Orthorhombic Sc3Hf2NbIr6 from first principles

This crystal was modelled from ScHfIr2 (P4/mmm) by replacing 33.3% of the Hf by Zr in an ordered pattern, then replacing Zr by Nb.

Method
The geometry is from r2SCAN (our DFT code, 500 eV cutoff) under symmetry constraints. Values from the hybrid HSE06 (our DFT code), PBEsol (VASP) and LDA+SOC (our DFT code) follow a separate relaxation.

Computing times, on virtual CPUs of a shared AMD EPYC server
Method | k-points | One run
r2SCAN (our DFT code) | 8×8×5 | 2 min on 1 CPU
r2SCAN (VASP) | 8×8×5 | not given
PBEsol (VASP) | 8×8×5 | not given
LDA+SOC (our DFT code) | 8×8×5 | 2.1 min on 2 CPUs
r2SCAN+SOC (our DFT code) | 8×8×5 | 1.7 min on 4 CPUs
HSE06 (our DFT code) | 8×8×5 | 60 s on 16 CPUs
One run is the wall time to compute the 12-atom cell from scratch, at fixed geometry with those k-points, plus any analysis of its bands, orbitals and charges, which differs between methods.

HSE06 tends to make a metal's bands too wide and its moments too large, so a GGA is often nearer to measurement. The density of states is a broadened average over interpolated bands, and can be 20% or more from the value at the Fermi level itself.

Structure
The crystal is orthorhombic (Cmmm). Its primitive cell in extended XYZ format, in Å:
12
Lattice="3.0823 3.0823 0 -6.1646 3.0823 0 0 0 7.0706" pbc="T T T"
Sc 0 0 0
Sc -3.081 3.081 0
Sc -0.001 3.083 0
Nb 0 0 3.535
Hf -3.097 3.097 3.535
Hf 0.014 3.068 3.535
Ir 1.541 1.541 1.788
Ir -1.553 4.636 1.8
Ir -1.529 1.529 1.8
Ir 1.541 1.541 5.282
Ir -1.553 4.636 5.271
Ir -1.529 1.529 5.271

Properties
Property | Method and value
Formation energy (eV/atom) | r2SCAN gives −0.945, HSE06 gives −1.014, PBEsol gives −0.860, LDA+SOC gives −0.855
Volume per atom (Å³) | r2SCAN gives 16.79, HSE06 gives 16.74, PBEsol gives 16.43, LDA+SOC gives 16.05
Density of states within 0.4 eV of E_F (states/eV per atom) | r2SCAN gives 0.62, HSE06 gives 0.49, PBEsol gives 0.65, LDA+SOC gives 0.64

It has no band gap in r2SCAN. It has none in HSE06 either.

Stability
At 0 K, the machine-learned potential MACE-MPA-0 finds no imaginary vibration in a supercell of 24 atoms.